Relaxed structures: Ge2SnSiN4

In Ge2SnSiN4, every Sn atom was replaced by Ti, Zr or Pb. Each began in the structure of Ge2SnSiN4, and the atoms and the lattice relaxed within its symmetry.

Ge2SnSiN4 (I-4), unstable to distortion according to a learned potential, relaxed in PBEsol (our DFT code):
{"group": "I-4", "cell": {"a": 5.14, "c": 8.315}, "sites": [["Ge", "2a", 0, 0, 0], ["Ge", "2c", 0, 0.5, 0.25], ["N", "8g", 0.1876, 0.7153, 0.6334], ["Si", "2d", 0, 0.5, 0.75], ["Sn", "2b", 0, 0, 0.5]]}

Ge2SnSiN4 (I-4), unstable to distortion according to a learned potential, relaxed in PBE (CP2K):
{"group": "I-4", "cell": {"a": 5.195, "c": 8.581}, "sites": [["Ge", "2a", 0, 0, 0], ["Ge", "2c", 0, 0.5, 0.25], ["N", "8g", 0.183, 0.7169, 0.6357], ["Si", "2d", 0, 0.5, 0.75], ["Sn", "2b", 0, 0, 0.5]]}

Ge2TiSiN4 (I-4), unstable to distortion according to a learned potential, relaxed in PBEsol (our DFT code):
{"group": "I-4", "cell": {"a": 4.923, "c": 8.581}, "sites": [["Ge", "2a", 0, 0, 0], ["Ge", "2c", 0, 0.5, 0.25], ["N", "8g", 0.17, 0.7279, 0.6271], ["Si", "2d", 0, 0.5, 0.75], ["Ti", "2b", 0, 0, 0.5]]}

Ge2TiSiN4 (I-4), unstable to distortion according to a learned potential, relaxed in PBE (CP2K):
{"group": "I-4", "cell": {"a": 5.006, "c": 8.663}, "sites": [["Ge", "2a", 0, 0, 0], ["Ge", "2c", 0, 0.5, 0.25], ["N", "8g", 0.1642, 0.7292, 0.6279], ["Si", "2d", 0, 0.5, 0.75], ["Ti", "2b", 0, 0, 0.5]]}

Ge2ZrSiN4 (I-4), unstable to distortion according to a learned potential, relaxed in PBEsol (our DFT code):
{"group": "I-4", "cell": {"a": 5.016, "c": 8.897}, "sites": [["Ge", "2a", 0, 0, 0], ["Ge", "2c", 0, 0.5, 0.25], ["N", "8g", 0.1808, 0.7135, 0.6313], ["Si", "2d", 0, 0.5, 0.75], ["Zr", "2b", 0, 0, 0.5]]}

Ge2ZrSiN4 (I-4), unstable to distortion according to a learned potential, relaxed in PBE (CP2K):
{"group": "I-4", "cell": {"a": 5.092, "c": 9.035}, "sites": [["Ge", "2a", 0, 0, 0], ["Ge", "2c", 0, 0.5, 0.25], ["N", "8g", 0.1739, 0.7162, 0.6325], ["Si", "2d", 0, 0.5, 0.75], ["Zr", "2b", 0, 0, 0.5]]}

Ge2PbSiN4 (I-4), unstable to distortion according to a learned potential, relaxed in PBEsol (our DFT code):
{"group": "I-4", "cell": {"a": 5.322, "c": 7.535}, "sites": [["Ge", "2a", 0, 0, 0], ["Ge", "2c", 0, 0.5, 0.25], ["N", "8g", 0.1453, 0.2476, 0.8607], ["Pb", "2b", 0, 0, 0.5], ["Si", "2d", 0, 0.5, 0.75]]}

Ge2PbSiN4 (I-4), unstable to distortion according to a learned potential, relaxed in PBE (CP2K):
{"group": "I-4", "cell": {"a": 5.375, "c": 7.73}, "sites": [["Ge", "2a", 0, 0, 0], ["Ge", "2c", 0, 0.5, 0.25], ["N", "8g", 0.1423, 0.2495, 0.8613], ["Pb", "2b", 0, 0, 0.5], ["Si", "2d", 0, 0.5, 0.75]]}
